Crystal record: NiTe5 (Cmmm)

NiTe5 was built from MnTe5 (Cmmm) by replacing Mn by Co, then replacing Co by Ni.

How was it computed?
The geometry is from r2SCAN (VASP, 500 eV cutoff) under symmetry constraints. Values from PBEsol (VASP) and the machine-learned potential PET-OMat-S follow a separate relaxation.

Computing times, on virtual CPUs of a shared Intel Xeon server
Method | k-points | One run
r2SCAN (VASP) | 10×10×7 | not given
PBEsol (VASP) | 10×10×7 | not given
PET-OMat-S | n/a | under 1 s on 1 CPU
PBEsol+DMFT (w2dynamics) | 10×6×10 | 9.5 min on 8 CPUs
One run is the wall time to compute the 6-atom cell from scratch, at fixed geometry with those k-points, plus any analysis of its bands, orbitals and charges, which differs between methods. DMFT's k-points and times are for primitive cells, which can have fewer atoms, and one run covers its bands and all the iterations of its loop.

A machine-learned potential finds that this structure, once disturbed, distorts and gains at least 13 meV per atom. In a related crystal, the density of states at E_F still moved on a denser k-mesh. The properties listed below are for a state with no moment on Ni. The density of states is a broadened average over interpolated bands, and can be 20% or more from the value at the Fermi level itself.

Where are the atoms?
The crystal is orthorhombic (Cmmm). Its primitive cell in fractional coordinates:
a, b, c = 8.023, 8.023, 6.029 Å; α, β, γ = 90°, 90°, 151.48°
Ni 0 0 0
Te 0 0 0.5
Te 0.6079 0.3921 0
Te 0.3921 0.6079 0
Te 0.6435 0.3565 0.5
Te 0.3565 0.6435 0.5

What does the calculation predict?
Property | Method and value
Formation energy (eV/atom) | r2SCAN gives −0.004, PBEsol gives −0.021, PET-OMat-S gives −0.034
Volume per atom (Å³) | r2SCAN gives 30.88, PBEsol gives 28.12, PET-OMat-S gives 31.28
Bulk modulus (GPa) | PET-OMat-S gives 18
Density of states at E_F (states/eV per atom) | r2SCAN gives 0.48, PBEsol gives 0.56

It has no band gap in r2SCAN, and the states at the Fermi level are mainly Te p and Ni d. Dynamical mean-field theory (PBEsol+DMFT in w2dynamics; U = 8.5 eV and J = 0.93 eV on Ni d; a static U of 2 eV on Te p) describes the paramagnet at 600 K. Such results depend on U and J, and some true Mott insulators stay metals. The paramagnet is a Fermi liquid. It has a mass enhancement of 1.2 and no large unscreened d moment.

What is known of its stability?
At 0 K, PET-OMat-S finds it unstable, with imaginary vibration at the zone centre (down to 36i cm⁻¹).